Crystal record: Mn2Co3 (Immm)

This crystal was modelled from Mn2Fe3 (Immm; itself made from Fe by substitution) by replacing Fe by Co.

The DFT code relaxed the cell in PBE, with the DFT code's soft PAW datasets, plane waves to 420 eV, Gaussian smearing of 0.1 eV. A copy was also relaxed with the machine-learned potential MACE-MPA-0.

Computing times, on virtual CPUs of a shared Intel Xeon (Granite Rapids) server
Method | k-points | One run
PBE | 15×15×15 | 2.1 min on 8 CPUs
MACE-MPA-0 | n/a | under 1 s on 1 CPU
One run is the wall time to compute the 5-atom cell from scratch, at fixed geometry with those k-points, plus any analysis of its bands, orbitals and charges, which differs between methods.

The formation energy's elemental references include antiferromagnetic fcc Mn. Bulk Mn2Co3 was computed with parallel spins. At its relaxed geometry under PBE, the lower of two antiparallel starts ends about 25 meV per magnetic atom lower, so the moment, gap and stability given are not the ground state's.

The crystal is orthorhombic, Immm (No. 71), with a = 2.450 Å, b = 3.500 Å, c = 12.283 Å. Its sites are Mn 4i (0, 0, 0.1009); Co 4i (0, 0, 0.3017), 2c (0, 0, 1/2).

At 0 K, MACE-MPA-0 finds no imaginary vibration in a supercell of 40 atoms. In PBE it is unstable against its elements.

Property | Method and value
Formation energy (eV/atom) | MACE-MPA-0 gives 0.038
Volume per atom (Å³) | MACE-MPA-0 gives 11.08
Bulk modulus (GPa) | MACE-MPA-0 gives 97